Relaxed structures: TiO2

In TiO2, every Ti atom was replaced by Ge or Sn. Each began in the structure of TiO2, and the atoms and the lattice relaxed within its symmetry.

GeO2 (P6222), held on the lattice of TiO2, relaxed in PBE:
{"group": "P6_222", "cell": {"a": 5.749, "c": 6.317}, "sites": [["Ge", "3d", 0, 0.5, "1/6"], ["O", "6i", 0.2117, 0.4234, 0]]}
